Relaxed structures: ScCuOS

Films of ScCuOS with (100) faces were cut to different thicknesses. Each has the bulk's composition, and bare surfaces. Indices refer to the conventional cell of the ordered crystal (P4/nmm). The in-plane lattice was held at the bulk's, and all atoms relaxed.

ScCuOS (P4/nmm), relaxed in HSE06:
{"group": "P4/nmm", "origin": 2, "cell": {"a": 3.63, "c": 8.303}, "sites": [["Cu", "2a", 0.25, 0.75, 0], ["O", "2b", 0.25, 0.75, 0.5], ["S", "2c", 0.25, 0.25, 0.1895], ["Sc", "2c", 0.25, 0.25, 0.6215]]}

ScCuOS (P4/nmm), relaxed in r2SCAN+D3(BJ)-ATM:
{"group": "P4/nmm", "origin": 2, "cell": {"a": 3.612, "c": 8.216}, "sites": [["Cu", "2a", 0.25, 0.75, 0], ["O", "2b", 0.25, 0.75, 0.5], ["S", "2c", 0.25, 0.25, 0.1882], ["Sc", "2c", 0.25, 0.25, 0.6246]]}

The (100) surface of ScCuOS (P4/nmm), 3.6 Å film, relaxed in HSE06:
8
Lattice="3.6306 0 0 0 8.3023 0 0 0 14.801" pbc="T T F"
S 1.815 6.948 6.212
O 0 3.606 6.581
Cu 0 8.239 6.613
Sc 1.815 2.944 7.382
Sc 0 5.358 7.419
Cu 1.815 0.063 8.188
O 1.815 4.696 8.22
S 0 1.354 8.589

The (100) surface of ScCuOS (P4/nmm), 3.6 Å film, relaxed in PBEsol:
8
Lattice="3.6019 0 0 0 8.128 0 0 0 14.801" pbc="T T F"
S 1.801 6.828 6.155
O 0 3.52 6.573
Cu 0 8.024 6.654
Sc 1.801 2.858 7.363
Sc 0 5.27 7.438
Cu 1.801 0.104 8.147
O 1.801 4.608 8.228
S 0 1.3 8.646

The (100) surface of ScCuOS (P4/nmm), 3.6 Å film, relaxed in r2SCAN:
8
Lattice="3.6247 0 0 0 8.2687 0 0 0 14.801" pbc="T T F"
S 1.812 6.928 6.17
O 0 3.59 6.57
Cu 0 8.129 6.663
Sc 1.812 2.925 7.37
Sc 0 5.344 7.431
Cu 1.812 0.14 8.138
O 1.812 4.679 8.231
S 0 1.341 8.631

The (100) surface of ScCuOS (P4/nmm), 3.6 Å film, relaxed in r2SCAN+D3(BJ)-ATM:
8
Lattice="3.6121 0 0 0 8.2166 0 0 0 14.801" pbc="T T F"
S 1.806 6.896 6.154
O 0 3.558 6.571
Cu 0 8.108 6.654
Sc 1.806 2.897 7.378
Sc 0 5.32 7.423
Cu 1.806 0.108 8.147
O 1.806 4.658 8.23
S 0 1.321 8.647

The (100) surface of ScCuOS (P4/nmm), 7.2 Å film, relaxed in HSE06:
16
Lattice="3.6306 0 0 0 8.3023 0 0 0 18.4029" pbc="T T F"
O 0 3.354 6.364
S 1.815 6.052 6.543
Cu 0 7.314 6.628
Sc 1.815 2.517 6.802
S 0 0.902 7.751
Sc 0 4.679 7.888
O 1.815 3.648 8.398
Cu 1.815 7.505 8.412
Cu 0 0.798 9.991
O 0 4.655 10.005
Sc 1.815 3.623 10.514
S 1.815 7.4 10.652
Sc 0 5.786 11.601
Cu 1.815 0.989 11.774
S 0 2.25 11.86
O 1.815 4.949 12.039

The (100) surface of ScCuOS (P4/nmm), 7.2 Å film, relaxed in PBEsol:
16
Lattice="3.6019 0 0 0 8.128 0 0 0 18.4029" pbc="T T F"
O 0 3.433 6.332
S 1.801 6.087 6.508
Cu 0 7.3 6.728
Sc 1.801 2.594 6.751
S 0 1.052 7.822
Sc 0 4.712 7.925
O 1.801 3.692 8.365
Cu 1.801 7.463 8.425
Cu 0 0.665 9.978
O 0 4.436 10.038
Sc 1.801 3.416 10.478
S 1.801 7.076 10.581
Cu 1.801 0.828 11.675
Sc 0 5.534 11.652
S 0 2.041 11.894
O 1.801 4.695 12.071

The (100) surface of ScCuOS (P4/nmm), 7.2 Å film, relaxed in r2SCAN:
16
Lattice="3.6247 0 0 0 8.2687 0 0 0 18.4029" pbc="T T F"
O 0 3.409 6.335
S 1.812 6.111 6.521
Cu 0 7.328 6.73
Sc 1.812 2.562 6.766
S 0 0.969 7.773
Sc 0 4.714 7.899
O 1.812 3.682 8.377
Cu 1.812 7.482 8.433
Cu 0 0.787 9.97
O 0 4.587 10.025
Sc 1.812 3.555 10.504
S 1.812 7.3 10.63
Sc 0 5.707 11.637
Cu 1.812 0.941 11.673
S 0 2.157 11.882
O 1.812 4.86 12.068

The (100) surface of ScCuOS (P4/nmm), 7.2 Å film, relaxed in r2SCAN+D3(BJ)-ATM:
16
Lattice="3.6121 0 0 0 8.2166 0 0 0 18.4029" pbc="T T F"
O 0 3.403 6.328
S 1.806 6.087 6.511
Cu 0 7.309 6.721
Sc 1.806 2.555 6.76
S 0 0.984 7.794
Sc 0 4.701 7.904
O 1.806 3.67 8.375
Cu 1.806 7.456 8.422
Cu 0 0.76 9.981
O 0 4.546 10.028
Sc 1.806 3.515 10.499
S 1.806 7.233 10.609
Sc 0 5.661 11.643
Cu 1.806 0.908 11.682
S 0 2.13 11.892
O 1.806 4.814 12.075

The (100) surface of ScCuOS (P4/nmm), 10.8 Å film, relaxed in HSE06:
24
Lattice="3.6306 0 0 0 8.3023 0 0 0 22.0048" pbc="T T F"
O 0 2.767 6.277
S 1.815 5.482 6.435
Cu 0 6.765 6.51
Sc 1.815 1.922 6.707
S 0 0.323 7.682
Sc 0 4.114 7.793
O 1.815 3.08 8.291
Cu 1.815 6.865 8.317
O 0 4.103 9.935
Cu 0 8.129 9.912
Sc 1.815 3.07 10.356
S 1.815 6.734 10.567
S 0 1.568 11.437
Sc 0 5.232 11.648
Cu 1.815 0.173 12.093
O 1.815 4.199 12.07
Cu 0 1.437 13.688
O 0 5.222 13.714
Sc 1.815 4.189 14.212
S 1.815 7.979 14.322
Sc 0 6.381 15.298
Cu 1.815 1.537 15.495
S 0 2.82 15.569
O 1.815 5.535 15.727

The (100) surface of ScCuOS (P4/nmm), 10.8 Å film, relaxed in PBEsol:
24
Lattice="3.6019 0 0 0 8.128 0 0 0 22.0048" pbc="T T F"
O 0 2.939 6.261
S 1.801 5.73 6.368
Sc 1.801 2.089 6.704
Cu 0 6.979 6.656
Sc 0 4.304 7.791
S 0 0.636 7.909
O 1.801 3.316 8.23
Cu 1.801 6.851 8.359
O 0 4.052 9.948
Cu 0 7.93 10
Sc 1.801 3.032 10.287
S 1.801 6.559 10.526
S 0 1.569 11.479
Sc 0 5.096 11.718
Cu 1.801 0.198 12.005
O 1.801 4.075 12.057
Cu 0 1.277 13.646
O 0 4.812 13.775
S 1.801 7.492 14.095
Sc 1.801 3.824 14.214
Cu 1.801 1.149 15.348
Sc 0 6.039 15.3
S 0 2.398 15.637
O 1.801 5.189 15.744

The (100) surface of ScCuOS (P4/nmm), 10.8 Å film, relaxed in r2SCAN:
24
Lattice="3.6247 0 0 0 8.2687 0 0 0 22.0048" pbc="T T F"
O 0 2.867 6.24
S 1.812 5.637 6.416
Sc 1.812 2.006 6.678
Cu 0 6.884 6.651
S 0 0.477 7.768
Sc 0 4.21 7.78
O 1.812 3.189 8.251
Cu 1.812 6.821 8.38
O 0 4.109 9.938
Cu 0 8.048 9.903
Sc 1.812 3.071 10.321
S 1.812 6.723 10.593
S 0 1.546 11.412
Sc 0 5.198 11.683
Cu 1.812 0.221 12.102
O 1.812 4.16 12.067
Cu 0 1.448 13.624
O 0 5.08 13.753
Sc 1.812 4.059 14.225
S 1.812 7.792 14.236
Sc 0 6.262 15.327
Cu 1.812 1.385 15.354
S 0 2.632 15.589
O 1.812 5.402 15.765

The (100) surface of ScCuOS (P4/nmm), 10.8 Å film, relaxed in r2SCAN+D3(BJ)-ATM:
24
Lattice="3.6121 0 0 0 8.2166 0 0 0 22.0048" pbc="T T F"
O 0 2.867 6.239
S 1.806 5.649 6.397
Sc 1.806 2.007 6.685
Cu 0 6.905 6.65
S 0 0.513 7.83
Sc 0 4.222 7.776
O 1.806 3.211 8.241
Cu 1.806 6.813 8.371
O 0 4.092 9.936
Cu 0 8.005 9.958
Sc 1.806 3.057 10.308
S 1.806 6.654 10.569
S 0 1.562 11.436
Sc 0 5.16 11.697
Cu 1.806 0.212 12.047
O 1.806 4.125 12.069
Cu 0 1.404 13.633
O 0 5.005 13.764
Sc 1.806 3.994 14.229
S 1.806 7.703 14.175
Sc 0 6.209 15.32
Cu 1.806 1.312 15.355
S 0 2.568 15.608
O 1.806 5.35 15.766

The (100) surface of ScCuOS (P4/nmm), 14.4 Å film, relaxed in HSE06:
32
Lattice="3.6306 0 0 0 8.3023 0 0 0 25.6067" pbc="T T F"
O 0 2.171 6.194
S 1.815 4.853 6.336
Cu 0 6.132 6.39
Sc 1.815 1.328 6.613
S 0 8.005 7.549
Sc 0 3.509 7.718
O 1.815 2.467 8.212
Cu 1.815 6.286 8.187
Cu 0 7.585 9.796
O 0 3.494 9.857
Sc 1.815 2.455 10.276
S 1.815 6.127 10.431
S 0 0.962 11.377
Sc 0 4.663 11.554
O 1.815 3.616 11.973
Cu 1.815 7.831 11.962
Cu 0 0.472 13.645
O 0 4.686 13.633
Sc 1.815 3.64 14.052
S 1.815 7.34 14.229
S 0 2.175 15.176
Sc 0 5.847 15.331
O 1.815 4.809 15.749
Cu 1.815 0.718 15.811
Cu 0 2.016 17.419
O 0 5.836 17.395
Sc 1.815 4.793 17.889
S 1.815 0.297 18.058
Sc 0 6.975 18.994
Cu 1.815 2.17 19.217
S 0 3.449 19.271
O 1.815 6.131 19.413

The (100) surface of ScCuOS (P4/nmm), 14.4 Å film, relaxed in PBEsol:
32
Lattice="3.6019 0 0 0 8.128 0 0 0 25.6067" pbc="T T F"
O 0 2.427 6.179
S 1.801 5.172 6.29
Cu 0 6.415 6.544
Sc 1.801 1.58 6.611
Sc 0 3.772 7.729
S 0 0.093 7.78
O 1.801 2.768 8.166
Cu 1.801 6.407 8.237
O 0 3.52 9.87
Cu 0 7.552 9.931
Sc 1.801 2.488 10.229
S 1.801 6.087 10.396
S 0 1.083 11.517
Sc 0 4.656 11.589
O 1.801 3.621 11.944
Cu 1.801 7.775 11.91
Cu 0 0.353 13.696
O 0 4.507 13.662
Sc 1.801 3.472 14.018
S 1.801 7.045 14.09
S 0 2.041 15.211
Sc 0 5.64 15.378
Cu 1.801 0.576 15.675
O 1.801 4.608 15.736
Cu 0 1.721 17.37
O 0 5.36 17.441
S 1.801 8.035 17.827
Sc 1.801 4.356 17.878
Sc 0 6.548 18.995
Cu 1.801 1.713 19.062
S 0 2.956 19.316
O 1.801 5.701 19.428

The (100) surface of ScCuOS (P4/nmm), 14.4 Å film, relaxed in r2SCAN:
32
Lattice="3.6247 0 0 0 8.2687 0 0 0 25.6067" pbc="T T F"
O 0 2.278 6.154
S 1.812 5.013 6.32
Cu 0 6.255 6.523
Sc 1.812 1.421 6.582
S 0 8.127 7.636
Sc 0 3.612 7.704
O 1.812 2.577 8.175
Cu 1.812 6.309 8.24
Cu 0 7.59 9.826
O 0 3.516 9.852
Sc 1.812 2.468 10.248
S 1.812 6.154 10.445
S 0 0.99 11.409
Sc 0 4.67 11.563
O 1.812 3.617 11.961
Cu 1.812 7.851 11.964
Cu 0 0.418 13.643
O 0 4.651 13.645
Sc 1.812 3.598 14.044
S 1.812 7.279 14.198
S 0 2.114 15.162
Sc 0 5.801 15.359
Cu 1.812 0.679 15.781
O 1.812 4.753 15.755
Cu 0 1.96 17.367
O 0 5.692 17.432
Sc 1.812 4.657 17.903
S 1.812 0.142 17.97
Sc 0 6.847 19.025
Cu 1.812 2.014 19.084
S 0 3.255 19.287
O 1.812 5.991 19.453

The (100) surface of ScCuOS (P4/nmm), 14.4 Å film, relaxed in r2SCAN+D3(BJ)-ATM:
32
Lattice="3.6121 0 0 0 8.2166 0 0 0 25.6067" pbc="T T F"
O 0 2.302 6.153
S 1.806 5.047 6.309
Cu 0 6.298 6.532
Sc 1.806 1.445 6.59
Sc 0 3.643 7.704
S 0 8.137 7.703
O 1.806 2.618 8.167
Cu 1.806 6.31 8.243
O 0 3.513 9.851
Cu 0 7.577 9.884
Sc 1.806 2.466 10.239
S 1.806 6.121 10.433
S 0 1.027 11.453
Sc 0 4.656 11.57
Cu 1.806 7.82 11.94
O 1.806 3.608 11.957
O 0 4.609 13.65
Cu 0 0.397 13.667
Sc 1.806 3.561 14.036
S 1.806 7.19 14.154
S 0 2.095 15.173
Sc 0 5.75 15.368
Cu 1.806 0.64 15.723
O 1.806 4.704 15.756
Cu 0 1.907 17.363
O 0 5.598 17.439
S 1.806 0.08 17.904
Sc 1.806 4.574 17.902
Sc 0 6.771 19.017
Cu 1.806 1.919 19.074
S 0 3.169 19.298
O 1.806 5.915 19.454
